Relaxed structures: Ir4Ni4Ge3Si5

Shear strain was applied to Ir4Ni4Ge3Si5 between [100] and [001]. The strain is the decrease of the right angle between them, in hundredths of a radian. Indices refer to the conventional cell of the ordered crystal (Pm). Only the atoms relaxed in the strained cells.

Ir4Ni4Ge3Si5 (Pm), relaxed in PBEsol:
{"group": "Pm", "cell": {"a": 5.938, "b": 3.443, "c": 10.615, "beta": 90.05}, "sites": [["Ge", "1a", 0.5984, 0, 0.5966], ["Ge", "1a", 0.9214, 0, 0.3464], ["Ge", "1b", 0.4164, 0.5, 0.4132], ["Ir", "1a", 0.1941, 0, 0.9998], ["Ir", "1a", 0.298, 0, 0.7485], ["Ir", "1a", 0.3026, 0, 0.2524], ["Ir", "1b", 0.6952, 0.5, 0.24], ["Ni", "1a", 0.1902, 0, 0.5086], ["Ni", "1b", 0.7011, 0.5, 0.7525], ["Ni", "1b", 0.8008, 0.5, 0.9904], ["Ni", "1b", 0.8123, 0.5, 0.5022], ["Si", "1a", 0.5846, 0, 0.0862], ["Si", "1a", 0.912, 0, 0.8407], ["Si", "1b", 0.0718, 0.5, 0.6582], ["Si", "1b", 0.0728, 0.5, 0.1569], ["Si", "1b", 0.4282, 0.5, 0.9075]]}

Ir4Ni4Ge3Si5 (Pm), +1.8% shear strain between [100] and [001], relaxed in PBEsol:
{"group": "Pm", "cell": {"a": 5.938, "b": 3.444, "c": 10.615, "beta": 90.98}, "sites": [["Ge", "1a", 0.5997, 0, 0.4038], ["Ge", "1a", 0.9193, 0, 0.6534], ["Ge", "1b", 0.4151, 0.5, 0.5865], ["Ir", "1a", 0.1936, 0, 0.0001], ["Ir", "1a", 0.2972, 0, 0.2517], ["Ir", "1a", 0.3021, 0, 0.7475], ["Ir", "1b", 0.6953, 0.5, 0.7602], ["Ni", "1a", 0.1885, 0, 0.4917], ["Ni", "1b", 0.7021, 0.5, 0.2478], ["Ni", "1b", 0.8012, 0.5, 0.0097], ["Ni", "1b", 0.8141, 0.5, 0.4973], ["Si", "1a", 0.5847, 0, 0.9143], ["Si", "1a", 0.9118, 0, 0.1585], ["Si", "1b", 0.0729, 0.5, 0.3419], ["Si", "1b", 0.0739, 0.5, 0.8429], ["Si", "1b", 0.4286, 0.5, 0.0926]]}

Ir4Ni4Ge3Si5 (Pm), +3.6% shear strain between [100] and [001], relaxed in PBEsol:
{"group": "Pm", "cell": {"a": 5.938, "b": 3.444, "c": 10.616, "beta": 92.02}, "sites": [["Ge", "1a", 0.6014, 0, 0.4041], ["Ge", "1a", 0.917, 0, 0.6533], ["Ge", "1b", 0.4135, 0.5, 0.5863], ["Ir", "1a", 0.193, 0, 0], ["Ir", "1a", 0.2965, 0, 0.2518], ["Ir", "1a", 0.3014, 0, 0.7475], ["Ir", "1b", 0.6952, 0.5, 0.7604], ["Ni", "1a", 0.1869, 0, 0.4919], ["Ni", "1b", 0.703, 0.5, 0.2481], ["Ni", "1b", 0.8014, 0.5, 0.0098], ["Ni", "1b", 0.8164, 0.5, 0.4968], ["Si", "1a", 0.5847, 0, 0.9148], ["Si", "1a", 0.9114, 0, 0.1578], ["Si", "1b", 0.0743, 0.5, 0.3419], ["Si", "1b", 0.075, 0.5, 0.8428], ["Si", "1b", 0.429, 0.5, 0.0925]]}

Ir4Ni4Ge3Si5 (Pm), +5.4% shear strain between [100] and [001], relaxed in PBEsol:
{"group": "Pm", "cell": {"a": 5.94, "b": 3.444, "c": 10.618, "beta": 93.05}, "sites": [["Ge", "1a", 0.6036, 0, 0.4044], ["Ge", "1a", 0.9143, 0, 0.6532], ["Ge", "1b", 0.4117, 0.5, 0.586], ["Ir", "1a", 0.1921, 0, 0], ["Ir", "1a", 0.296, 0, 0.252], ["Ir", "1a", 0.3005, 0, 0.7475], ["Ir", "1b", 0.6951, 0.5, 0.7606], ["Ni", "1a", 0.1853, 0, 0.4921], ["Ni", "1b", 0.704, 0.5, 0.2484], ["Ni", "1b", 0.8013, 0.5, 0.01], ["Ni", "1b", 0.8192, 0.5, 0.4962], ["Si", "1a", 0.5848, 0, 0.9154], ["Si", "1a", 0.9109, 0, 0.1572], ["Si", "1b", 0.0759, 0.5, 0.3418], ["Si", "1b", 0.0762, 0.5, 0.8426], ["Si", "1b", 0.4292, 0.5, 0.0924]]}
